Crystal record: ScTiSi2 (Cmmm)

ScTiSi2 was modelled from ScVSi2 (Pmm2; itself made from TiSi by substitution) by replacing V by Ti.

PBE: plane-wave DFT (GPAW), gave the structure
PET-OMat-S: machine-learned potential, relaxed for itself

Computing times, on virtual CPUs of a shared server
Method | k-points | One run
PBE (GPAW) | 9×5×9 | 6 min on 2 CPUs
PET-OMat-S | n/a | under 1 s on 1 CPU
One run is the wall time to compute the 8-atom cell from scratch, at fixed geometry with those k-points, plus any analysis of its bands, orbitals and charges, which differs between methods.

A machine-learned potential finds that this structure, once disturbed, distorts and gains at least 34 meV per atom. The density of states is a broadened average over interpolated bands, and can be 20% or more from the value at the Fermi level itself.

Formation energy (eV/atom): PBE gives −0.496, PET-OMat-S gives −0.500
Volume per atom (Å³): PBE gives 15.94, PET-OMat-S gives 15.83
Bulk modulus (GPa): PET-OMat-S gives 103
Density of states within 0.4 eV of E_F (states/eV per atom): PBE gives 0.76

It has no band gap in PBE, and the states at the Fermi level are mainly Sc d and Ti d.

At 0 K, PET-OMat-S finds it unstable, with imaginary vibration in a supercell of 32 atoms (down to 105i cm⁻¹).

The crystal is orthorhombic (Cmmm). Its 8-atom cell in extended XYZ format, in Å:
8
Lattice="4.2353 0 0 0 7.767 0 0 0 3.8773" pbc="T T T"
Si 0 5.921 2.135
Si 0 1.846 2.135
Si 2.118 1.846 0.197
Si 2.118 5.921 0.197
Sc 0 3.883 0.197
Sc 2.118 3.883 2.135
Ti 2.118 0 2.135
Ti 0 0 0.197